Relaxed structures: Zn2Ge3O8

In Zn2Ge3O8, a fraction x of the Ge atoms was replaced by Sn. Every composition used one cell of 13 atoms with 3 of these sites, and the atoms and the lattice relaxed.

Zn2SnGe2O8 (C2/m), relaxed in PBEsol:
{"group": "C2/m", "cell": {"a": 9.904, "b": 5.739, "c": 5.179, "beta": 103.04}, "sites": [["Ge", "4h", 0, 0.2592, 0.5], ["O", "4i", 0.1013, 0.5, 0.3901], ["O", "4i", 0.1026, 0, 0.3899], ["O", "8j", 0.1215, 0.2366, 0.852], ["Sn", "2a", 0, 0, 0], ["Zn", "4i", 0.2051, 0.5, 0.1066]]}

Zn2Sn2GeO8 (C2), unstable to distortion according to a learned potential, relaxed in PBEsol:
{"group": "C2", "cell": {"a": 9.874, "b": 5.953, "c": 5.279, "beta": 101.19}, "sites": [["Ge", "2b", 0, 0.7457, 0.5], ["O", "4c", 0.1037, 0.9853, 0.3759], ["O", "4c", 0.1042, 0.5207, 0.3792], ["O", "4c", 0.122, 0.7643, 0.842], ["O", "4c", 0.1253, 0.2288, 0.8715], ["Sn", "2a", 0, 0.9861, 0], ["Sn", "2b", 0, 0.2606, 0.5], ["Zn", "4c", 0.2004, 0.5047, 0.0862]]}

Zn2Sn3O8 (C2/m), unstable to distortion according to a learned potential, relaxed in r2SCAN:
{"group": "C2/m", "cell": {"a": 9.861, "b": 6.132, "c": 5.394, "beta": 99.88}, "sites": [["O", "4i", 0.1047, 0, 0.3614], ["O", "4i", 0.107, 0.5, 0.3683], ["O", "8j", 0.1241, 0.2288, 0.8607], ["Sn", "2a", 0, 0, 0], ["Sn", "4h", 0, 0.2563, 0.5], ["Zn", "4i", 0.198, 0.5, 0.0717]]}
